Mg4HfSnSi2N8 (P1)

This crystal was modelled from Mg2GeSiN4 (P21; itself made from MgSiN2 by substitution) by replacing 50% of the Ge by Sn in an ordered pattern, then replacing Ge by Hf.

Method
We optimised the atoms and lattice with plane-wave PBE in VASP. We then ran the hybrid HSEsol (VASP) on the result. For comparison we relaxed it with the machine-learned potential PET-OMAD-S.

Computing times, on virtual CPUs of a shared server
Method | k-points | One run
PBE (VASP) | 5×5×4 | 3.5 min on 2 CPUs
r2SCAN (VASP) | 5×5×4 | 3 min on 8 CPUs
HSEsol (VASP) | 3×3×2 | 2.9 min on 16 CPUs
PET-OMAD-S | n/a | under 1 s on 1 CPU
One run is the wall time to compute the 16-atom cell from scratch, at fixed geometry with those k-points, plus any analysis of its bands, orbitals and charges, which differs between methods.

Structure
The crystal is triclinic (P1). Its primitive cell in POSCAR format:
Mg4HfSnSi2N8
1.0
0.0044 5.7192 0.0118
5.1089 0.0032 -0.0058
-0.0019 -0.0424 -6.7764
N Mg Si Sn Hf
8 4 2 1 1
Direct
0.5656 0.595 0.8399
0.4375 0.0971 0.1559
0.8721 0.1042 0.3794
0.1264 0.5988 0.6255
0.56 0.661 0.4103
0.0686 0.6004 0.1273
0.9295 0.1079 0.873
0.4407 0.161 0.5869
0.5727 0.0153 0.8643
0.9039 0.5141 0.3875
0.4259 0.5167 0.1333
0.0981 0.0125 0.6139
0.4227 0.5086 0.6147
0.5757 0.0057 0.3841
0.0801 0.008 0.1409
0.9205 0.5095 0.8631

Properties
Property | Method and value
Band gap (eV) | PBE gives 2.32, HSEsol gives 3.55
Formation energy (eV/atom) | PBE gives −0.985, PET-OMAD-S gives −1.092
Volume per atom (Å³) | PBE gives 12.37, PET-OMAD-S gives 12.12
Bulk modulus (GPa) | PET-OMAD-S gives 142

In PBE the gap is indirect; the valence edge is mainly N p. Local-orbital PBE in the program CP2K has no result, as it failed a test of convergence.

Stability
At 0 K, PET-OMAD-S finds no imaginary vibration in a supercell of 32 atoms.